PbCd4S5 (C2/m)

PbCd4S5 was modelled from PbCd4Te5 (C2/m; itself made from CdTe by substitution) by replacing Te by S.

Method
Our DFT code relaxed the cell in r2SCAN, with our DFT code's soft PAW datasets, plane waves to 500 eV, Gaussian smearing of 0.1 eV. That geometry also served for the hybrid HSE06 (our DFT code). A copy was also relaxed with PBEsol (our DFT code).

Computing times, on virtual CPUs of a shared Intel Xeon (Granite Rapids) server
Method | k-points | One run
r2SCAN (our DFT code) | 7×7×7 | 3.6 min on 2 CPUs
r2SCAN (VASP) | 7×7×7 | not given
PBEsol (our DFT code) | 7×7×7 | 4.7 min on 1 CPU
HSE06 (our DFT code) | 4×4×4 | 3.4 min on 4 CPUs
One run is the wall time to compute the 10-atom cell from scratch, at fixed geometry with those k-points, plus any analysis of its bands, orbitals and charges, which differs between methods.

Spin-orbit coupling is left out of the properties listed below, though the crystal holds Pb. The formation energy's elemental references include the S8 molecule.

Structure
data_PbCd4S5
_symmetry_space_group_name_H-M 'C2/m'
_symmetry_Int_Tables_number 12
_cell_length_a 13.022
_cell_length_b 3.93
_cell_length_c 9.641
_cell_angle_alpha 90
_cell_angle_beta 119.66
_cell_angle_gamma 90
loop_
_atom_site_label
_atom_site_fract_x
_atom_site_fract_y
_atom_site_fract_z
Cd1 0.2007 0 0.7924
Cd2 0.5965 0 0.4008
S1 0.2075 0 0.3132
S2 0 0 0.5
S3 0.3926 0 0.1121
Pb1 0 0 0

Cd has 6 S at 2.67 to 2.85 Å; Pb has 6 S at 2.89 to 2.91 Å.

Properties
Band gap (eV): r2SCAN gives 1.00, HSE06 gives 1.37, PBEsol gives 0.51
Formation energy (eV/atom): r2SCAN gives −0.730, PBEsol gives −0.564
Volume per atom (Å³): r2SCAN gives 21.44, PBEsol gives 20.73
Harmonic-mean electron mass (m_e): r2SCAN gives 0.307, PBEsol gives 0.279
Harmonic-mean hole mass (m_e): r2SCAN gives 0.50, PBEsol gives 0.46

In r2SCAN the gap is indirect; the valence edge is mainly S p; the conduction edge is mainly Cd s.

Stability
At 0 K, the machine-learned potential SevenNet-l3i5 finds a vibration that is very soft or unstable.